Relaxed structures: GeSb2Te4

In a sheet of GeSb2Te4, every Sb atom was replaced by Sc or Bi. Each began in the structure of GeSb2Te4, and the atoms and the in-plane lattice relaxed within its symmetry.

A sheet of GeSc2Te4, relaxed in PBEsol (VASP):
7
Lattice="4.0301 0 0 -2.015 3.4901 0 0 0 24.1058" pbc="T T F"
Te 0 0 6.567
Ge 0 2.327 8.042
Te 2.015 1.163 10.328
Sc 0 0 11.996
Te 0 2.327 13.796
Sc 2.015 1.163 15.681
Te 0 0 17.255
